Relaxed structures: Cu3BiS4

Films of Cu3BiS4 were cut with (010) or (110) faces. Each has the bulk's composition, and bare surfaces. Indices refer to the conventional cell of the ordered crystal (Pmn21). The in-plane lattice was held at the bulk's, and all atoms relaxed.

The (010) surface of Cu3BiS4 (Pmn21), 13.0 Å film, relaxed in r2SCAN:
32
Lattice="6.4353 0 0 0 7.6346 0 0 0 23.9807" pbc="T T F"
Bi 6.31 0 6.235
S 2.395 0 6.595
S 2.296 3.817 6.763
Cu 0.187 3.817 7.294
Cu 3.096 1.924 7.605
Cu 3.096 5.711 7.605
S 5.445 1.962 7.712
S 5.445 5.673 7.712
S 2.253 1.691 9.707
S 2.253 5.944 9.707
Cu 6.43 1.885 9.796
Cu 6.43 5.749 9.796
S 5.498 0 10.69
Cu 3.221 0 10.863
Bi 3.275 3.817 10.874
S 6.001 3.817 10.918
Bi 0.057 0 13.107
S 2.783 0 13.063
Cu 0.003 3.817 13.118
S 2.28 3.817 13.291
Cu 3.212 1.932 14.184
Cu 3.212 5.703 14.184
S 5.471 2.127 14.274
S 5.471 5.508 14.274
S 2.228 1.856 16.268
S 2.228 5.779 16.268
Cu 6.314 1.893 16.376
Cu 6.314 5.741 16.376
Cu 3.404 0 16.687
S 5.513 0 17.218
S 5.613 3.817 17.386
Bi 3.093 3.817 17.745

The (010) surface of Cu3BiS4 (Pmn21), 13.0 Å film, relaxed in PBEsol:
32
Lattice="6.3717 0 0 0 7.5644 0 0 0 23.9807" pbc="T T F"
Bi 6.245 0 6.289
S 2.394 0 6.633
S 2.273 3.782 6.819
Cu 0.182 3.782 7.372
Cu 3.077 1.899 7.641
Cu 3.077 5.665 7.641
S 5.374 1.952 7.764
S 5.374 5.612 7.764
S 2.224 1.656 9.713
S 2.224 5.908 9.713
Cu 6.363 1.868 9.812
Cu 6.363 5.696 9.812
S 5.442 0 10.69
Cu 3.195 0 10.873
Bi 3.243 3.782 10.872
S 5.953 3.782 10.929
Bi 0.057 0 13.109
S 2.767 0 13.052
Cu 0.009 3.782 13.107
S 2.257 3.782 13.291
Cu 3.177 1.914 14.168
Cu 3.177 5.651 14.168
S 5.41 2.126 14.267
S 5.41 5.438 14.267
S 2.188 1.83 16.216
S 2.188 5.734 16.216
Cu 6.262 1.883 16.34
Cu 6.262 5.681 16.34
Cu 3.368 0 16.608
S 5.459 0 17.162
S 5.58 3.782 17.348
Bi 3.059 3.782 17.692

The (110) surface of Cu3BiS4 (Pmn21), 9.9 Å film, relaxed in r2SCAN:
32
Lattice="10.0689 0 0 0 6.4353 0 0 0 22.0596" pbc="T T F"
Bi 6.618 3.106 6.276
S 6.491 5.641 6.609
S 4.316 2.274 6.912
Cu 4.645 0.145 7.395
S 9.96 5.442 7.748
Cu 7.978 6.354 8.17
Cu 9.866 3.354 8.272
S 7.923 2.244 8.358
S 3.331 5.432 8.741
Cu 3.566 3.185 8.858
S 1.507 2.177 9.035
Cu 1.261 6.351 9.229
Cu 7.084 3.233 10.243
S 7.378 5.493 10.185
S 4.903 2.763 10.642
Bi 4.924 0.003 10.667
Bi 0.737 3.221 11.393
S 0.758 5.981 11.418
Cu 8.645 0.016 11.817
S 8.352 2.276 11.875
Cu 4.399 3.133 12.83
S 4.154 5.394 13.025
Cu 2.094 6.402 13.201
S 2.329 2.214 13.318
S 7.807 5.462 13.701
Cu 5.863 0.136 13.787
Cu 7.751 3.136 13.889
S 5.769 2.224 14.311
Cu 1.016 3.363 14.664
S 1.345 5.492 15.148
S 9.239 2.423 15.45
Bi 9.112 6.323 15.783

The (110) surface of Cu3BiS4 (Pmn21), 9.9 Å film, relaxed in PBEsol:
32
Lattice="9.9766 0 0 0 6.3717 0 0 0 22.0596" pbc="T T F"
Bi 6.563 3.064 6.323
S 6.443 5.602 6.625
S 4.254 2.246 6.946
Cu 4.624 0.146 7.446
S 9.871 5.392 7.795
Cu 7.894 6.302 8.187
Cu 9.774 3.318 8.326
S 7.857 2.207 8.405
S 3.309 5.376 8.773
Cu 3.536 3.148 8.877
S 1.509 2.146 9.042
Cu 1.271 6.289 9.258
S 7.34 5.426 10.18
Cu 7.02 3.2 10.252
S 4.858 2.756 10.642
Bi 4.902 0.013 10.681
Bi 0.707 3.199 11.379
S 0.751 5.942 11.417
Cu 8.565 0.014 11.808
S 8.245 2.24 11.88
Cu 4.338 3.103 12.802
S 4.099 5.332 13.018
Cu 2.073 6.334 13.183
S 2.3 2.19 13.287
Cu 5.811 0.132 13.734
S 7.729 5.392 13.654
Cu 7.691 3.116 13.872
S 5.714 2.206 14.264
Cu 0.985 3.332 14.614
S 1.355 5.432 15.114
S 9.142 2.416 15.434
Bi 9.023 6.25 15.737
